Relaxed structures: GeSb4Te7

In GeSb4Te7, one Sb atom in 16 (site 1 of 2) was replaced by Mg, Si or Cd. All runs used one cell of 48 atoms, in which the atoms and the lattice relaxed.

GeSb4Te7 (P-3m1), relaxed in r2SCAN+rVV10:
{"group": "P-3m1", "cell": {"a": 4.269, "c": 24.146}, "sites": [["Ge", "1a", 0, 0, 0], ["Sb", "2d", "1/3", "2/3", 0.1524], ["Sb", "2d", "1/3", "2/3", 0.418], ["Te", "1b", 0, 0, 0.5], ["Te", "2c", 0, 0, 0.2225], ["Te", "2d", "1/3", "2/3", 0.6525], ["Te", "2d", "1/3", "2/3", 0.9306]]}

Mg substituting for Sb (site 1 of 2) in GeSb4Te7 (P-3m1), 1 in 16, relaxed in r2SCAN+rVV10:
{"group": "P3m1", "cell": {"a": 8.497, "c": 24.005}, "sites": [["Ge", "1b", "1/3", "2/3", 0.0002], ["Ge", "3d", 0.3292, 0.1646, 0.0025], ["Mg", "1a", 0, 0, 0.1495], ["Sb", "1a", 0, 0, 0.4169], ["Sb", "1c", "2/3", "1/3", 0.583], ["Sb", "1c", "2/3", "1/3", 0.8466], ["Sb", "3d", 0.167, 0.334, 0.5829], ["Sb", "3d", 0.1671, 0.3342, 0.8477], ["Sb", "3d", 0.5006, 0.0013, 0.4164], ["Sb", "3d", 0.5022, 0.0044, 0.156], ["Te", "1a", 0, 0, 0.6546], ["Te", "1a", 0, 0, 0.9293], ["Te", "1b", "1/3", "2/3", 0.2257], ["Te", "1b", "1/3", "2/3", 0.5001], ["Te", "1b", "1/3", "2/3", 0.7757], ["Te", "1c", "2/3", "1/3", 0.0696], ["Te", "1c", "2/3", "1/3", 0.3455], ["Te", "3d", 0.0003, 0.5001, 0.6544], ["Te", "3d", 0.0012, 0.5006, 0.93], ["Te", "3d", 0.1621, 0.3243, 0.0703], ["Te", "3d", 0.1663, 0.3325, 0.345], ["Te", "3d", 0.3245, 0.1622, 0.2206], ["Te", "3d", 0.3335, 0.1667, 0.4998], ["Te", "3d", 0.3337, 0.1669, 0.7755]]}

Mg substituting for Sb (site 1 of 2) in GeSb4Te7 (P-3m1), 1 in 16, relaxed in rVV10:
{"group": "P3m1", "cell": {"a": 8.711, "c": 23.947}, "sites": [["Ge", "1b", "1/3", "2/3", 0.0003], ["Ge", "3d", 0.329, 0.1645, 0.0032], ["Mg", "1a", 0, 0, 0.1528], ["Sb", "1a", 0, 0, 0.4153], ["Sb", "1c", "2/3", "1/3", 0.5847], ["Sb", "1c", "2/3", "1/3", 0.8427], ["Sb", "3d", 0.1671, 0.3342, 0.5841], ["Sb", "3d", 0.1673, 0.3345, 0.8444], ["Sb", "3d", 0.501, 0.0019, 0.414], ["Sb", "3d", 0.502, 0.004, 0.1598], ["Te", "1a", 0, 0, 0.6569], ["Te", "1a", 0, 0, 0.9276], ["Te", "1b", "1/3", "2/3", 0.2304], ["Te", "1b", "1/3", "2/3", 0.4998], ["Te", "1b", "1/3", "2/3", 0.7712], ["Te", "1c", "2/3", "1/3", 0.0716], ["Te", "1c", "2/3", "1/3", 0.342], ["Te", "3d", 0.0006, 0.5003, 0.6569], ["Te", "3d", 0.0019, 0.501, 0.9284], ["Te", "3d", 0.1616, 0.3232, 0.073], ["Te", "3d", 0.1659, 0.3318, 0.3419], ["Te", "3d", 0.3225, 0.1613, 0.2252], ["Te", "3d", 0.3337, 0.1669, 0.4995], ["Te", "3d", 0.3338, 0.1669, 0.7711]]}

Si substituting for Sb (site 1 of 2) in GeSb4Te7 (P-3m1), 1 in 16, relaxed in r2SCAN+rVV10:
{"group": "P3m1", "cell": {"a": 8.483, "c": 24.011}, "sites": [["Ge", "1b", "1/3", "2/3", 0.0112], ["Ge", "3d", 0.3342, 0.1671, 0], ["Sb", "1a", 0, 0, 0.4169], ["Sb", "1c", "2/3", "1/3", 0.5828], ["Sb", "1c", "2/3", "1/3", 0.8523], ["Sb", "3d", 0.0011, 0.5006, 0.1533], ["Sb", "3d", 0.1664, 0.3328, 0.5821], ["Sb", "3d", 0.1664, 0.3328, 0.8461], ["Sb", "3d", 0.5001, 0.0001, 0.4154], ["Si", "1a", 0, 0, 0.159], ["Te", "1a", 0, 0, 0.6539], ["Te", "1a", 0, 0, 0.9301], ["Te", "1b", "1/3", "2/3", 0.2244], ["Te", "1b", "1/3", "2/3", 0.4988], ["Te", "1b", "1/3", "2/3", 0.7747], ["Te", "1c", "2/3", "1/3", 0.0702], ["Te", "1c", "2/3", "1/3", 0.3433], ["Te", "3d", 0.0008, 0.5004, 0.9308], ["Te", "3d", 0.1635, 0.3271, 0.0716], ["Te", "3d", 0.1664, 0.3329, 0.3445], ["Te", "3d", 0.3137, 0.1568, 0.2212], ["Te", "3d", 0.3336, 0.1668, 0.4991], ["Te", "3d", 0.3354, 0.1677, 0.7762], ["Te", "3d", 0.5001, 0.0002, 0.6539]]}

Si substituting for Sb (site 1 of 2) in GeSb4Te7 (P-3m1), 1 in 16, relaxed in rVV10:
{"group": "P3m1", "cell": {"a": 8.698, "c": 23.976}, "sites": [["Ge", "1b", "1/3", "2/3", 0.0116], ["Ge", "3d", 0.334, 0.167, 0.9996], ["Sb", "1a", 0, 0, 0.4157], ["Sb", "1c", "2/3", "1/3", 0.5847], ["Sb", "1c", "2/3", "1/3", 0.8489], ["Sb", "3d", 0.0008, 0.5004, 0.157], ["Sb", "3d", 0.1662, 0.3325, 0.8419], ["Sb", "3d", 0.1664, 0.3328, 0.5838], ["Sb", "3d", 0.5003, 0.0005, 0.4138], ["Si", "1a", 0, 0, 0.1647], ["Te", "1a", 0, 0, 0.6566], ["Te", "1a", 0, 0, 0.9281], ["Te", "1b", "1/3", "2/3", 0.229], ["Te", "1b", "1/3", "2/3", 0.4989], ["Te", "1b", "1/3", "2/3", 0.77], ["Te", "1c", "2/3", "1/3", 0.0721], ["Te", "1c", "2/3", "1/3", 0.3406], ["Te", "3d", 0.0001, 0.5, 0.6567], ["Te", "3d", 0.1646, 0.3292, 0.073], ["Te", "3d", 0.1663, 0.3327, 0.3422], ["Te", "3d", 0.3166, 0.1583, 0.2264], ["Te", "3d", 0.3337, 0.1669, 0.4993], ["Te", "3d", 0.3351, 0.1676, 0.7712], ["Te", "3d", 0.5002, 0.0003, 0.9282]]}

Cd substituting for Sb (site 1 of 2) in GeSb4Te7 (P-3m1), 1 in 16, relaxed in r2SCAN+rVV10:
{"group": "P3m1", "cell": {"a": 8.498, "c": 24.002}, "sites": [["Cd", "1a", 0, 0, 0.1547], ["Ge", "1b", "1/3", "2/3", 0.0049], ["Ge", "3d", 0.3316, 0.1658, 0.0007], ["Sb", "1a", 0, 0, 0.4167], ["Sb", "1c", "2/3", "1/3", 0.5828], ["Sb", "1c", "2/3", "1/3", 0.8497], ["Sb", "3d", 0.1664, 0.3329, 0.8463], ["Sb", "3d", 0.1669, 0.3337, 0.583], ["Sb", "3d", 0.5006, 0.0011, 0.4166], ["Sb", "3d", 0.502, 0.0041, 0.155], ["Te", "1a", 0, 0, 0.6547], ["Te", "1a", 0, 0, 0.9289], ["Te", "1b", "1/3", "2/3", 0.2252], ["Te", "1b", "1/3", "2/3", 0.5002], ["Te", "1b", "1/3", "2/3", 0.775], ["Te", "1c", "2/3", "1/3", 0.0691], ["Te", "1c", "2/3", "1/3", 0.3457], ["Te", "3d", 0.0002, 0.5001, 0.6544], ["Te", "3d", 0.0011, 0.5006, 0.9296], ["Te", "3d", 0.1635, 0.3269, 0.0696], ["Te", "3d", 0.1663, 0.3325, 0.345], ["Te", "3d", 0.3335, 0.1667, 0.2221], ["Te", "3d", 0.3335, 0.1667, 0.4998], ["Te", "3d", 0.3353, 0.1677, 0.7753]]}

Cd substituting for Sb (site 1 of 2) in GeSb4Te7 (P-3m1), 1 in 16, relaxed in rVV10:
{"group": "P3m1", "cell": {"a": 8.716, "c": 23.947}, "sites": [["Cd", "1a", 0, 0, 0.1591], ["Ge", "1b", "1/3", "2/3", 0.0056], ["Ge", "3d", 0.3314, 0.1657, 0.0011], ["Sb", "1a", 0, 0, 0.4148], ["Sb", "1c", "2/3", "1/3", 0.5842], ["Sb", "1c", "2/3", "1/3", 0.846], ["Sb", "3d", 0.1666, 0.3331, 0.8429], ["Sb", "3d", 0.1668, 0.3337, 0.5844], ["Sb", "3d", 0.5007, 0.0015, 0.4144], ["Sb", "3d", 0.5018, 0.0036, 0.1587], ["Te", "1a", 0, 0, 0.6572], ["Te", "1a", 0, 0, 0.9272], ["Te", "1b", "1/3", "2/3", 0.2298], ["Te", "1b", "1/3", "2/3", 0.5], ["Te", "1b", "1/3", "2/3", 0.7705], ["Te", "1c", "2/3", "1/3", 0.0712], ["Te", "1c", "2/3", "1/3", 0.3424], ["Te", "3d", 0.0001, 0.5001, 0.6569], ["Te", "3d", 0.0011, 0.5006, 0.9278], ["Te", "3d", 0.1634, 0.3268, 0.0719], ["Te", "3d", 0.1662, 0.3324, 0.3419], ["Te", "3d", 0.3328, 0.1664, 0.227], ["Te", "3d", 0.3334, 0.1667, 0.4995], ["Te", "3d", 0.335, 0.1675, 0.7708]]}
